Relaxed structures from a DFT study of Zn on Al's site in AlF3 (R-3c)

They can include metastable forms and reference structures, such as a clean host or a free molecule. Learned potentials proposed many of the starting structures, and made any amorphous part.

A periodic cell (Al15F48Zn, charge -3), relaxed in DD-RSH-CAM:
64
Lattice="-4.884 -8.4593 0 -9.768 0 0 -4.884 -2.8198 -8.323" pbc="T T T"
Al -12.206 -7.05 -8.309
Al -7.326 -7.046 -8.309
Al -9.77 -2.822 -8.309
Zn -4.883 -2.82 -8.301
F -14.358 -9.877 -7.257
F -11.126 -8.062 -7.31
F -16.026 -8.007 -7.258
F -13.573 -7.497 -7.262
F -6.992 -5.603 -7.31
F -11.188 -3.256 -7.316
F -9.242 -9.764 -7.158
F -8.694 -7.374 -7.217
F -11.807 -5.705 -7.215
F -13.603 -4.036 -7.161
F -8.804 -3.842 -7.216
F -6.462 -3.119 -7.161
Al -14.651 -8.459 -6.233
Al -9.751 -8.443 -6.217
Al -12.204 -4.252 -6.218
Al -7.348 -4.222 -6.217
F -10.848 -9.456 -5.218
F -15.732 -9.403 -5.194
F -13.288 -8.924 -5.198
F -14.925 -7.047 -5.199
F -10.136 -7.036 -5.183
F -8.371 -5.257 -5.18
F -5.92 -4.666 -5.22
F -10.793 -4.619 -5.183
F -12.531 -2.792 -5.223
F -8.405 -8.81 -5.075
F -13.193 -5.229 -5.072
F -7.7 -2.872 -5.075
Al -9.767 -5.639 -4.146
Al -4.885 -5.639 -4.15
Al -7.324 -1.409 -4.15
Al -2.441 -1.411 -4.15
F -11.834 -8.406 -3.22
F -6.339 -6.051 -3.223
F -11.129 -2.467 -3.22
F -7.009 -8.489 -3.077
F -8.741 -6.656 -3.107
F -13.613 -6.606 -3.079
F -11.161 -6.023 -3.11
F -9.402 -4.242 -3.106
F -4.61 -4.232 -3.098
F -6.245 -2.354 -3.099
F -3.802 -1.876 -3.103
F -8.681 -1.826 -3.082
Al -12.194 -7.056 -2.079
Al -7.327 -7.033 -2.079
Al -9.78 -2.829 -2.079
Al -4.883 -2.819 -2.066
F -10.268 -1.498 -1.152
F -13.097 -8.147 -1.148
F -10.746 -7.448 -1.079
F -5.931 -7.272 -1.148
F -7.709 -5.582 -1.079
F -10.842 -3.884 -1.076
F -8.355 -8.023 -0.986
F -12.537 -5.668 -0.99
F -5.96 -3.783 -1.04
F -3.508 -3.268 -1.043
F -8.404 -3.223 -0.99
F -5.18 -1.402 -1.044

A periodic cell (Al15F48Zn, net moment 1 μB), relaxed in DD-RSH-CAM:
64
Lattice="-4.884 -8.4593 0 -9.768 0 0 -4.884 -2.8198 -8.323" pbc="T T T"
F -14.387 -9.87 -7.283
F -9.406 -9.879 -7.269
F -16.007 -7.981 -7.281
F -11.113 -8.046 -7.319
F -13.559 -7.521 -7.28
F -8.68 -7.498 -7.273
F -7.037 -5.622 -7.301
F -8.688 -3.766 -7.273
F -11.127 -3.301 -7.293
F -6.279 -3.219 -7.277
F -11.866 -5.693 -7.24
F -13.552 -3.909 -7.199
Al -14.649 -8.46 -6.244
Al -9.765 -8.45 -6.24
Al -12.181 -4.261 -6.217
Al -7.329 -4.235 -6.234
F -15.736 -9.393 -5.203
F -10.853 -9.415 -5.225
F -13.293 -8.939 -5.205
F -8.414 -8.916 -5.193
F -14.911 -7.05 -5.205
F -10.068 -7.043 -5.213
F -8.387 -5.198 -5.197
F -10.806 -4.67 -5.192
F -5.926 -4.683 -5.248
F -12.472 -2.823 -5.2
F -7.606 -2.837 -5.178
F -13.229 -5.212 -5.126
Al -14.648 -5.639 -4.163
Al -9.765 -5.639 -4.163
Al -12.207 -1.41 -4.163
Al -7.323 -1.41 -4.164
F -6.301 -6.069 -3.202
F -7.057 -8.457 -3.127
F -11.924 -8.443 -3.148
F -13.604 -6.598 -3.079
F -8.723 -6.61 -3.135
F -11.143 -6.082 -3.13
F -9.461 -4.237 -3.114
F -4.619 -4.23 -3.121
F -11.115 -2.362 -3.134
F -6.237 -2.34 -3.121
F -8.676 -1.864 -3.102
F -3.794 -1.885 -3.123
Al -12.201 -7.044 -2.093
Al -7.348 -7.018 -2.11
Al -9.764 -2.83 -2.087
Al -4.88 -2.82 -2.083
F -13.251 -8.061 -1.05
F -10.842 -7.514 -1.054
F -5.976 -7.372 -1.129
F -7.664 -5.587 -1.087
F -10.849 -3.781 -1.054
F -10.124 -1.401 -1.058
F -8.403 -7.979 -1.035
F -12.492 -5.658 -1.025
F -5.97 -3.758 -1.047
F -3.523 -3.298 -1.045
F -8.416 -3.233 -1.007
F -5.143 -1.409 -1.044
Al -12.207 -4.23 -0.002
Al -7.323 -4.23 -0.002
Zn -9.764 0 -0.002
Al -4.88 0 -0.002

A periodic cell (Al15F48Zn, charge +1, net moment 2 μB), relaxed in DD-RSH-CAM:
64
Lattice="-4.884 -8.4593 0 -9.768 0 0 -4.884 -2.8198 -8.323" pbc="T T T"
F -11.075 -8.031 -7.369
F -14.48 -9.89 -7.267
F -15.973 -7.913 -7.28
F -13.517 -7.573 -7.279
F -8.655 -7.54 -7.256
F -7.074 -5.587 -7.333
F -11.229 -3.363 -7.342
F -6.299 -3.197 -7.319
F -9.382 -9.951 -7.239
F -11.911 -5.67 -7.165
F -13.914 -4.406 -7.238
F -8.735 -3.749 -7.201
Al -14.652 -8.457 -6.243
Al -9.771 -8.432 -6.23
Al -7.335 -4.244 -6.222
Al -11.988 -4.3 -6.073
F -10.883 -9.385 -5.254
F -5.837 -4.673 -5.338
F -12.486 -2.818 -5.303
F -15.782 -9.339 -5.207
F -13.327 -9 -5.211
F -8.454 -8.926 -5.157
F -14.819 -7.022 -5.22
F -10.082 -6.997 -5.235
F -7.559 -2.865 -5.153
F -8.301 -5.25 -5.139
F -13.149 -5.147 -5.069
F -10.628 -4.573 -5.125
Al -12.206 -9.864 -4.164
Al -7.323 -9.861 -4.16
Al -4.883 -5.637 -4.154
Al -9.697 -5.663 -4.11
F -6.364 -6.079 -3.298
F -11.96 -8.41 -3.173
F -11.075 -2.405 -3.219
F -7.052 -8.488 -3.065
F -8.77 -6.719 -3.112
F -11.144 -6.048 -3.143
F -4.693 -4.239 -3.113
F -6.205 -2.275 -3.117
F -3.75 -1.951 -3.133
F -8.65 -1.883 -3.081
F -13.622 -6.569 -3.04
F -9.373 -4.283 -3.034
Al -12.188 -7.03 -2.102
Al -7.366 -6.996 -2.129
Al -9.762 -2.831 -2.102
Al -4.882 -2.815 -2.082
F -5.95 -7.184 -1.188
F -7.692 -5.524 -1.158
F -10.833 -7.548 -1.086
F -10.875 -3.731 -1.075
F -10.182 -1.326 -1.139
F -13.235 -8.089 -1.009
F -8.345 -7.936 -0.957
F -12.457 -5.684 -0.996
F -6.023 -3.678 -1.034
F -3.56 -3.355 -1.045
F -5.072 -1.397 -1.04
F -8.467 -3.152 -0.901
Zn -4.99 -8.348 -0.121
Al -9.76 -8.457 -0.004
Al -12.207 -4.227 -0.004
Al -7.332 -4.232 -0.01

A periodic cell (Al15F48Zn, charge +1, net moment 2 μB), relaxed in HSE06:
64
Lattice="-4.884 -8.4593 0 -9.768 0 0 -4.884 -2.8198 -8.323" pbc="T T T"
F -14.304 -9.897 -7.262
F -16.066 -8.07 -7.278
F -11.163 -8.143 -7.331
F -13.604 -7.437 -7.275
F -8.747 -7.413 -7.281
F -6.928 -5.601 -7.325
F -11.276 -3.246 -7.328
F -6.408 -3.039 -7.278
F -9.224 -9.934 -7.205
F -11.785 -5.665 -7.199
F -13.912 -4.485 -7.189
F -8.788 -3.882 -7.247
Al -14.654 -8.466 -6.241
Al -9.777 -8.429 -6.227
Al -7.336 -4.237 -6.244
Al -12.018 -4.286 -6.096
F -5.75 -4.554 -5.361
F -12.622 -2.836 -5.277
F -15.694 -9.496 -5.204
F -10.796 -9.497 -5.22
F -13.242 -8.854 -5.203
F -8.362 -8.807 -5.19
F -14.993 -7.028 -5.22
F -10.184 -6.999 -5.224
F -8.256 -5.327 -5.165
F -7.704 -2.862 -5.161
F -13.096 -5.282 -5.083
F -10.605 -4.495 -5.141
Al -7.324 -9.86 -4.16
Al -14.639 -5.645 -4.153
Al -7.324 -1.409 -4.159
Al -9.698 -5.652 -4.121
F -6.402 -5.938 -3.28
F -11.173 -2.512 -3.183
F -6.924 -8.459 -3.102
F -11.806 -8.433 -3.142
F -8.798 -6.778 -3.12
F -13.661 -6.706 -3.073
F -11.181 -5.955 -3.131
F -9.271 -4.257 -3.054
F -4.522 -4.241 -3.117
F -6.296 -2.437 -3.12
F -8.738 -1.766 -3.093
F -3.846 -1.802 -3.145
Al -12.185 -7.028 -2.103
Al -7.348 -6.99 -2.123
Al -9.77 -2.83 -2.098
Al -4.884 -2.817 -2.085
F -5.89 -7.085 -1.177
F -10.783 -7.411 -1.05
F -7.817 -5.536 -1.126
F -10.791 -3.871 -1.057
F -3.472 -3.205 -1.053
F -10.352 -1.374 -1.126
F -5.244 -1.391 -1.059
F -13.144 -8.234 -1.019
F -8.3 -8.052 -0.997
F -12.615 -5.676 -1.019
F -5.944 -3.822 -1.034
F -8.401 -3.033 -0.905
Zn -4.988 -8.352 -0.109
Al -9.759 -8.459 -0.01
Al -12.212 -4.232 -0.007
Al -7.332 -4.237 -0.002

A periodic cell (Al15F48Zn, charge +1, net moment 2 μB), relaxed in DD-RSH-CAM:
64
Lattice="-4.884 -8.4593 0 -9.768 0 0 -4.884 -2.8198 -8.323" pbc="T T T"
F -14.411 -9.878 -7.28
F -9.264 -9.887 -7.266
F -15.998 -7.958 -7.282
F -11.085 -8.036 -7.328
F -13.541 -7.544 -7.282
F -7.031 -5.585 -7.327
F -13.69 -3.931 -7.276
F -11.179 -3.301 -7.328
F -6.32 -3.091 -7.266
F -8.672 -7.494 -7.241
F -11.92 -5.661 -7.241
F -8.704 -3.764 -7.244
Al -14.65 -8.459 -6.242
Al -9.777 -8.408 -6.204
Al -7.359 -4.26 -6.208
Al -12.164 -4.245 -6.209
F -15.753 -9.38 -5.201
F -10.853 -9.425 -5.248
F -13.3 -8.954 -5.202
F -8.432 -8.888 -5.162
F -14.896 -7.042 -5.204
F -10.119 -7.027 -5.195
F -13.25 -5.168 -5.164
F -8.388 -5.248 -5.198
F -5.945 -4.689 -5.245
F -10.795 -4.642 -5.196
F -7.62 -2.858 -5.163
F -12.5 -2.803 -5.249
Al -14.65 -5.639 -4.163
Al -9.766 -5.64 -4.162
Al -12.208 -1.41 -4.163
Al -7.324 -1.41 -4.163
F -11.912 -8.421 -3.163
F -6.282 -6.111 -3.162
F -11.1 -2.391 -3.164
F -7.032 -8.476 -3.077
F -13.587 -6.59 -3.08
F -8.736 -6.637 -3.13
F -11.143 -6.031 -3.127
F -9.412 -4.252 -3.13
F -4.636 -4.237 -3.122
F -6.232 -2.326 -3.124
F -8.678 -1.854 -3.077
F -3.778 -1.899 -3.124
Al -12.173 -7.019 -2.118
Al -7.367 -7.034 -2.116
Al -9.755 -2.871 -2.121
Al -4.882 -2.82 -2.084
F -13.212 -8.188 -1.059
F -10.828 -7.516 -1.081
F -7.612 -5.618 -1.084
F -10.86 -3.786 -1.084
F -10.267 -1.393 -1.06
F -8.353 -7.979 -0.998
F -5.842 -7.348 -1.05
F -12.501 -5.694 -0.998
F -5.99 -3.735 -1.043
F -3.534 -3.321 -1.043
F -8.447 -3.243 -0.997
F -5.12 -1.401 -1.045
Al -12.208 -4.23 -0.001
Al -7.324 -4.23 -0.001
Zn -9.766 0 -0.002
Al -4.882 0 -0.001
